Relaxed structures: MgMnTe2

In MgMnTe2, every Mn atom was replaced by Fe, Cu or Zn. Each began in the structure of MgMnTe2, and the atoms and the lattice relaxed within its symmetry.

MgZnTe2 (P3m1), held on the lattice of MgMnTe2, relaxed in PBEsol (VASP):
{"group": "P3m1", "cell": {"a": 4.504, "c": 21.846}, "sites": [["Mg", "1b", "1/3", "2/3", 0.1632], ["Mg", "1b", "1/3", "2/3", 0.4965], ["Mg", "1c", "2/3", "1/3", 0.6709], ["Te", "1b", "1/3", "2/3", 0.2925], ["Te", "1b", "1/3", "2/3", 0.6251], ["Te", "1b", "1/3", "2/3", 0.9593], ["Te", "1c", "2/3", "1/3", 0.1179], ["Te", "1c", "2/3", "1/3", 0.4513], ["Te", "1c", "2/3", "1/3", 0.8001], ["Zn", "1b", "1/3", "2/3", 0.8374], ["Zn", "1c", "2/3", "1/3", 0.3297], ["Zn", "1c", "2/3", "1/3", 0.9962]]}
